Nb4Co3Ni5 (Amm2)

Nb4Co3Ni5 was derived from NbCo2 (P63/mmc) by replacing 62.5% of the Co by Ni in an ordered pattern.

The geometry is from PBEsol (VASP, 450 eV cutoff) under symmetry constraints. Single-point runs followed with r2SCAN (VASP) and mTASK (VASP). Values from the machine-learned potential PET-OMat-S follow a separate relaxation.

Computing times, on virtual CPUs of a shared Intel Xeon server
Method | k-points | One run
PBEsol (VASP) | 8×8×4 | 2.6 min on 16 CPUs
r2SCAN (VASP) | 8×8×4 | 50 min on 12 CPUs
mTASK (VASP) | 8×8×4 | 39 min on 12 CPUs
PET-OMat-S | n/a | under 1 s on 1 CPU
One run is the wall time to compute the 12-atom cell from scratch, at fixed geometry with those k-points, plus any analysis of its bands, orbitals and charges, which differs between methods.

mTASK is a more strongly nonlocal form of the meta-GGA TASK, made for the gaps of low-dimensional materials. The density of states is a broadened average over interpolated bands, and can be 20% or more from the value at the Fermi level itself. The spins were started parallel, and another order may lie lower.

{"space_group": "Amm2 (No. 38)", "abc_angstrom": [7.726, 4.699, 8.182], "angles": [90, 90, 90], "sites": [["Co", "4c", 0.2506, 0, 0.9998], ["Ni", "4e", 0.5, 0.2521, 0.0846], ["Ni", "4d", 0, 0.2484, 0.4166], ["Co", "2b", 0.5, 0, 0.8343], ["Ni", "2a", 0, 0, 0.1686], ["Nb", "4c", 0.312, 0, 0.3319], ["Nb", "4c", 0.1917, 0, 0.6656]]}

Property | Method and value
Formation energy (eV/atom) | PBEsol gives −0.201, PET-OMat-S gives −0.164
Spin moment per atom (μB) | PBEsol gives 0.09, r2SCAN gives 0.32, mTASK gives 0.93
Volume per atom (Å³) | PBEsol gives 12.38, PET-OMat-S gives 12.91
Bulk modulus (GPa) | PET-OMat-S gives 195
Density of states within 0.4 eV of E_F (states/eV per atom) | PBEsol gives 1.40, r2SCAN gives 1.22, mTASK gives 0.91

It has no band gap in PBEsol, and the states at the Fermi level are mainly Ni d, Co d and Nb d.

At 0 K, PET-OMat-S finds no imaginary vibration in a supercell of 48 atoms. Its PBEsol energy of mixing from NbCo2 and NbNi2 in the P63/mmc structure is +14 meV/atom.